Relaxed structures: YAlN2

Films of YAlN2 with (11-20) faces were cut to different thicknesses. Each has the bulk's composition, and bare surfaces. Indices refer to the conventional cell of the ordered crystal (R-3m). The in-plane lattice was held at the bulk's, and all atoms relaxed.

The (11-20) surface of YAlN2 (R-3m), 4.8 Å film, relaxed in PBEsol (GPAW):
12
Lattice="5.4242 -0.0019 0 -1.8799 5.2045 0 0 0 16.1945" pbc="T T F"
Y -0.94 2.602 6.386
N 1.245 1.211 6.579
N 2.299 3.992 6.579
Al 2.712 -0.001 6.8
Y 0 0 8.097
N 3.601 1.429 8.097
Al 1.772 2.601 8.097
N -0.057 3.774 8.097
Al 2.712 -0.001 9.395
N 1.245 1.211 9.615
N 2.299 3.992 9.615
Y -0.94 2.602 9.808

The (11-20) surface of YAlN2 (R-3m), 6.4 Å film, relaxed in PBEsol (GPAW):
16
Lattice="5.4242 -0.0019 0 -1.8799 5.2045 0 0 0 17.7918" pbc="T T F"
Y -0.94 2.602 6.226
N 1.127 1.148 6.483
N 2.418 4.055 6.483
Al 2.712 -0.001 6.918
Al 1.772 2.601 7.443
N 3.534 1.47 7.831
N 0.011 3.732 7.831
Y 0 0 8.058
Y -0.94 2.602 9.733
N 0.951 1.13 9.961
N 2.594 4.072 9.961
Al 2.712 -0.001 10.349
Al 1.772 2.601 10.874
N 3.358 1.453 11.309
N 0.187 3.75 11.309
Y 0 0 11.566

The (11-20) surface of YAlN2 (R-3m), 8.0 Å film, relaxed in PBEsol (GPAW):
20
Lattice="5.4242 -0.0019 0 -1.8799 5.2045 0 0 0 19.389" pbc="T T F"
Y -0.94 2.602 6.342
N 1.195 1.228 6.57
N 2.349 3.975 6.57
Al 2.712 -0.001 6.875
Y 0 0 8.002
N 3.551 1.369 8.001
Al 1.772 2.601 7.955
N -0.007 3.834 8.001
Al 2.712 -0.001 9.695
N 1.136 1.303 9.695
Y -0.94 2.602 9.695
N 2.409 3.9 9.695
Y 0 0 11.387
N 3.551 1.369 11.388
Al 1.772 2.601 11.434
N -0.007 3.834 11.388
Al 2.712 -0.001 12.514
N 1.195 1.228 12.819
N 2.349 3.975 12.819
Y -0.94 2.602 13.047

The (11-20) surface of YAlN2 (R-3m), 9.6 Å film, relaxed in PBEsol (GPAW):
24
Lattice="5.4242 -0.0019 0 -1.8799 5.2045 0 0 0 20.9863" pbc="T T F"
Y -0.94 2.602 6.136
N 1.155 1.174 6.413
N 2.389 4.028 6.413
Al 2.712 -0.001 6.819
Al 1.772 2.601 7.492
N 3.562 1.451 7.755
N -0.018 3.752 7.755
Y 0 0 7.932
Y -0.94 2.602 9.552
N 1.049 1.213 9.748
N 2.496 3.99 9.748
Al 2.712 -0.001 10.123
Al 1.772 2.601 10.863
N 3.436 1.388 11.238
N 0.109 3.815 11.238
Y 0 0 11.434
Y -0.94 2.602 13.054
N 0.922 1.15 13.231
N 2.622 4.053 13.231
Al 2.712 -0.001 13.494
Al 1.772 2.601 14.168
N 3.329 1.426 14.573
N 0.215 3.777 14.573
Y 0 0 14.851
